Computed properties of Co2NiZn (P4/mmm)

Co2NiZn was built from Mn2NiZn (P4/mmm; itself made from MnZn by substitution) by replacing Mn by Co.

Method
VASP relaxed the cell in PBEsol, with PBE PAW potentials (Co, Ni, Zn), a 500 eV cutoff, Gaussian smearing of 0.1 eV. That geometry also served for r2SCAN (VASP).

Computing times, on virtual CPUs of a shared server
Method | k-points | One run
PBEsol (VASP) | 14×14×7 | 2.6 min on 1 CPU
r2SCAN (VASP) | 14×14×7 | 3.5 min on 4 CPUs
One run is the wall time to compute the 4-atom cell from scratch, at fixed geometry with those k-points, plus any analysis of its bands, orbitals and charges, which differs between methods.

The cell's proportions changed by 41% as it relaxed. The density of states is a broadened average over interpolated bands, and can be 20% or more from the value at the Fermi level itself. The Fermi velocity is from interpolated bands, which at times puts it 10 to 20% too low. Bulk Co2NiZn was computed with parallel spins. At its relaxed geometry under PBEsol, the lower of two antiparallel starts ends within 15 meV per magnetic atom, so the true order is left open.

Structure
The crystal is tetragonal (P4/mmm). Its primitive cell in JSON:
{"lattice_angstrom": [[2.4819, 0.0, 0.0], [0.0, 2.4819, 0.0], [0.0, 0.0, 7.1288]], "species": ["Co", "Co", "Ni", "Zn"], "fractional": [[0.0, 0.0, 0.7384], [0.0, 0.0, 0.2616], [0.5, 0.5, 0.5], [0.5, 0.5, 0.0]]}

Properties
Formation energy (eV/atom): PBEsol gives 0.025
Spin moment per atom (μB): PBEsol gives 0.87, r2SCAN gives 1.03
Volume per atom (Å³): PBEsol gives 10.98
Density of states at E_F (states/eV per atom): PBEsol gives 1.27, r2SCAN gives 0.71
Mean Fermi velocity (10⁵ m/s): PBEsol gives 2.4, r2SCAN gives 3.2

It has no band gap in PBEsol, and the states at the Fermi level are mainly Co d and Ni d. The machine-learned potential MACE-MPA-0 has no result, as it relaxes the parent to another structure.

Stability
In PBEsol it is unstable against its elements.